Relaxed structures: ZrMoTeO8

In ZrMoTeO8, every Zr atom was replaced by Sn or Pt. Each began in the structure of ZrMoTeO8, and the atoms and the lattice relaxed within its symmetry.

PtMoTeO8 (P3m1), held on the lattice of ZrMoTeO8, relaxed in PBE+D3(BJ) (VASP):
{"group": "P3m1", "cell": {"a": 5.856, "c": 6.24}, "sites": [["Mo", "1c", "2/3", "1/3", 0.7258], ["O", "1b", "1/3", "2/3", 0.5419], ["O", "1c", "2/3", "1/3", 0.4528], ["O", "3d", 0.1492, 0.2984, 0.198], ["O", "3d", 0.3277, 0.1639, 0.8145], ["Pt", "1a", 0, 0, 0.9887], ["Te", "1b", "1/3", "2/3", 0.2535]]}
